Crystal record: NbZr2MoB8 (Pmmm)

This crystal was modelled from HfZr2MoB8 (Pmmm; itself made from ZrTaB4 by substitution) by replacing Hf by Nb.

We optimised the atoms and lattice with plane-wave PBEsol in VASP, keeping the symmetry. For comparison we relaxed it with the machine-learned potential PET-OMat-S.

Computing times, on virtual CPUs of a shared server
Method | k-points | One run
PBEsol (VASP) | 10×6×5 | 3.2 min on 1 CPU
PET-OMat-S | n/a | under 1 s on 1 CPU
One run is the wall time to compute the 12-atom cell from scratch, at fixed geometry with those k-points, plus any analysis of its bands, orbitals and charges, which differs between methods.

The density of states is a broadened average over interpolated bands, and can be 20% or more from the value at the Fermi level itself.

The crystal is orthorhombic (Pmmm). Its primitive cell in extended XYZ format, in Å:
12
Lattice="3.1155 0 0 0 5.3909 0 0 0 6.7365" pbc="T T T"
B 0 1.793 5.116
B 0 1.793 1.621
B 1.558 0.895 5.114
B 1.558 0.895 1.623
B 1.558 4.496 5.114
B 1.558 4.496 1.623
B 0 3.598 5.116
B 0 3.598 1.621
Zr 0 0 3.368
Zr 1.558 2.695 3.368
Mo 0 0 0
Nb 1.558 2.695 0

Property | Method and value
Formation energy (eV/atom) | PBEsol gives −0.824, PET-OMat-S gives −0.744
Volume per atom (Å³) | PBEsol gives 9.43, PET-OMat-S gives 9.66
Bulk modulus (GPa) | PET-OMat-S gives 253
Density of states within 0.4 eV of E_F (states/eV per atom) | PBEsol gives 0.29

It has no band gap in PBEsol, and the states at the Fermi level are mainly Mo d, Zr d and B p.

At 0 K, PET-OMat-S finds no imaginary vibration in a supercell of 48 atoms.